Relaxed structures: VNiGe2Si2

In VNiGe2Si2, every V atom was replaced by Zr, Hf or Ta. Each began in the structure of VNiGe2Si2, and the atoms and the lattice relaxed within its symmetry.

TaNiGe2Si2 (F222), held on the lattice of VNiGe2Si2, relaxed in PBE (GPAW):
{"group": "F222", "cell": {"a": 4.571, "b": 7.991, "c": 9.15}, "sites": [["Ge", "8f", 0, 0.1639, 0], ["Ni", "4b", 0, 0, 0.5], ["Si", "8i", 0.25, 0.0829, 0.25], ["Ta", "4d", 0.25, 0.25, 0.75]]}
